Relaxed structures: AgAl3

In AgAl3, one Ag atom in 9 was replaced by Cd, In or Au. All runs used one cell of 36 atoms, in which the atoms and the lattice relaxed.

AgAl3 (C2/m), relaxed in PBEsol (VASP):
{"group": "C2/m", "cell": {"a": 4.993, "b": 2.894, "c": 9.158, "beta": 100.65}, "sites": [["Ag", "2a", 0, 0, 0], ["Al", "2d", 0, 0.5, 0.5], ["Al", "4i", 0.2495, 0.5, 0.2494]]}

Cd substituting for Ag in AgAl3 (C2/m), 1 in 9, relaxed in PBEsol (VASP):
{"group": "C2/m", "cell": {"a": 15.077, "b": 8.666, "c": 9.206, "beta": 101.06}, "sites": [["Ag", "4g", 0, 0.3339, 0], ["Ag", "4i", 0.1665, 0.5, 0.0002], ["Ag", "8j", 0.167, 0.167, 0.9994], ["Al", "2d", 0, 0.5, 0.5], ["Al", "4h", 0, 0.1677, 0.5], ["Al", "4i", 0.0831, 0.5, 0.2504], ["Al", "4i", 0.085, 0, 0.745], ["Al", "4i", 0.1678, 0, 0.5006], ["Al", "4i", 0.2491, 0, 0.2479], ["Al", "8j", 0.0835, 0.3333, 0.7511], ["Al", "8j", 0.0845, 0.1694, 0.2557], ["Al", "8j", 0.1672, 0.3344, 0.5021], ["Al", "8j", 0.2492, 0.3334, 0.2495], ["Cd", "2a", 0, 0, 0]]}

In substituting for Ag in AgAl3 (C2/m), 1 in 9, relaxed in PBEsol (VASP):
{"group": "C2/m", "cell": {"a": 15.101, "b": 8.693, "c": 9.209, "beta": 100.88}, "sites": [["Ag", "4g", 0, 0.3351, 0], ["Ag", "4i", 0.1665, 0.5, 0.0005], ["Ag", "8j", 0.1676, 0.1675, 0.9992], ["Al", "2d", 0, 0.5, 0.5], ["Al", "4h", 0, 0.1677, 0.5], ["Al", "4i", 0.0835, 0.5, 0.2513], ["Al", "4i", 0.0859, 0, 0.7426], ["Al", "4i", 0.1683, 0, 0.5006], ["Al", "4i", 0.2491, 0, 0.2472], ["Al", "8j", 0.0834, 0.3331, 0.7514], ["Al", "8j", 0.0856, 0.1709, 0.2585], ["Al", "8j", 0.1675, 0.3347, 0.5034], ["Al", "8j", 0.249, 0.3335, 0.2498], ["In", "2a", 0, 0, 0]]}

Au substituting for Ag in AgAl3 (C2/m), 1 in 9, relaxed in PBEsol (VASP):
{"group": "C2/m", "cell": {"a": 15.017, "b": 8.701, "c": 9.128, "beta": 100.8}, "sites": [["Ag", "4g", 0, 0.3351, 0], ["Ag", "4i", 0.1666, 0.5, 0.9995], ["Ag", "8j", 0.1676, 0.1675, 0.0004], ["Al", "2d", 0, 0.5, 0.5], ["Al", "4h", 0, 0.1654, 0.5], ["Al", "4i", 0.0833, 0, 0.7528], ["Al", "4i", 0.0834, 0.5, 0.2499], ["Al", "4i", 0.1661, 0, 0.4992], ["Al", "4i", 0.2497, 0.5, 0.7494], ["Al", "8j", 0.0828, 0.1659, 0.2474], ["Al", "8j", 0.0833, 0.3334, 0.7497], ["Al", "8j", 0.1666, 0.3328, 0.4998], ["Al", "8j", 0.2499, 0.1663, 0.7503], ["Au", "2a", 0, 0, 0]]}
